Crystal record: SmMn2AlAs (I4mm)

SmMn2AlAs was modelled from GdMn2AlAs (I4mm; itself made from GdMn2Ge2 by substitution) by replacing Gd by Sm.

How was it computed?
We optimised the atoms and lattice with plane-wave PBEsol in VASP, keeping the symmetry. We then ran r2SCAN (VASP) on the result. For comparison we relaxed it with the machine-learned potential SevenNet-0.

Computing times, on virtual CPUs of a shared server
Method | k-points | One run
PBEsol (VASP) | 10×10×10 | 3.6 min on 8 CPUs
r2SCAN (VASP) | 10×10×10 | 21 min on 12 CPUs
SevenNet-0 | n/a | under 1 s on 1 CPU
One run is the wall time to compute the 5-atom cell from scratch, at fixed geometry with those k-points, plus any analysis of its bands, orbitals and charges, which differs between methods.

The formation energy's elemental references include antiferromagnetic fcc Mn. PBEsol: The 4f electrons are frozen in the core as in Lu3+, so there are no 4f levels or moments; without U the 4f levels lie too near the Fermi level. r2SCAN: The 4f electrons are frozen in the core as in Lu3+, so there are no 4f levels or moments; without U the 4f levels lie too near the Fermi level. Bulk SmMn2AlAs was computed with parallel spins. At its relaxed geometry under PBEsol, one antiparallel start ends within 15 meV per magnetic atom, so the true order is left open.

Where are the atoms?
{"space_group": "I4mm (No. 107)", "abc_angstrom": [3.939, 3.939, 10.914], "angles": [90, 90, 90], "sites": [["Al", "2a", 0, 0, 0.622], ["Mn", "4b", 0, 0.5, 0.252], ["As", "2a", 0, 0, 0.3787], ["Sm", "2a", 0, 0, 0.9953]]}

What does the calculation predict?
Method | Formation energy (eV/atom) | Spin moment per atom (μB) | Volume per atom (Å³) | Bulk modulus (GPa)
PBEsol | −0.360 | 1.92 | 16.94 | n/a
SevenNet-0 | −0.484 | n/a | 17.11 | 78
r2SCAN | n/a | 2.21 | n/a | n/a

It has no band gap in PBEsol, and the states at the Fermi level are mainly Sm f and Mn d.

What is known of its stability?
At 0 K, SevenNet-0 finds no imaginary vibration in a supercell of 40 atoms.